Relaxed structures: FeCoNi

Films of FeCoNi with (110) faces were cut to different thicknesses. Each has the bulk's composition, and bare surfaces. The in-plane lattice was held at the bulk's, and all atoms relaxed.

The (110) surface of FeCoNi (I4mm), 3.5 Å film, spin-polarized, relaxed in PBEsol (VASP):
6
Lattice="3.4703 0 0 -1.7352 5.3113 0 0 0 14.7331" pbc="T T F"
Fe 1.735 3.541 6.498
Ni 0 1.773 6.566
Co 0 5.308 6.609
Co 1.735 5.308 8.124
Ni 1.735 1.773 8.167
Fe 0 3.541 8.235

The (110) surface of FeCoNi (I4mm), 5.2 Å film, spin-polarized, relaxed in PBEsol (VASP):
9
Lattice="3.4703 0 0 -1.7352 5.3113 0 0 0 16.4661" pbc="T T F"
Ni 0 1.761 6.538
Fe 1.735 3.565 6.481
Co 0 5.282 6.587
Co 0 0.05 8.233
Ni 1.735 1.77 8.233
Fe 0 3.52 8.233
Ni 0 1.761 9.929
Co 0 5.282 9.879
Fe 1.735 3.565 9.985

The (110) surface of FeCoNi (I4mm), 6.9 Å film, spin-polarized, relaxed in PBEsol (VASP):
12
Lattice="3.4703 0 0 -1.7352 5.3113 0 0 0 18.1992" pbc="T T F"
Fe 1.735 3.547 6.477
Ni 0 1.753 6.553
Co 0 5.292 6.606
Co 0 0.036 8.206
Ni 1.735 1.771 8.228
Fe 0 3.535 8.227
Co 1.735 0.036 9.993
Ni 0 1.771 9.971
Fe 1.735 3.535 9.972
Ni 1.735 1.753 11.646
Co 1.735 5.292 11.593
Fe 0 3.547 11.722

The (110) surface of FeCoNi (I4mm), 8.7 Å film, spin-polarized, relaxed in PBEsol (VASP):
15
Lattice="3.4703 0 0 -1.7352 5.3113 0 0 0 19.9322" pbc="T T F"
Fe 1.735 3.549 6.477
Ni 0 1.754 6.55
Co 0 5.289 6.602
Co 0 0.039 8.203
Ni 1.735 1.768 8.237
Fe 0 3.526 8.22
Co 1.735 0.021 9.966
Ni 0 1.753 9.966
Fe 1.735 3.554 9.966
Co 0 0.039 11.729
Ni 1.735 1.768 11.695
Fe 0 3.526 11.713
Co 0 5.289 13.33
Ni 0 1.754 13.382
Fe 1.735 3.549 13.455
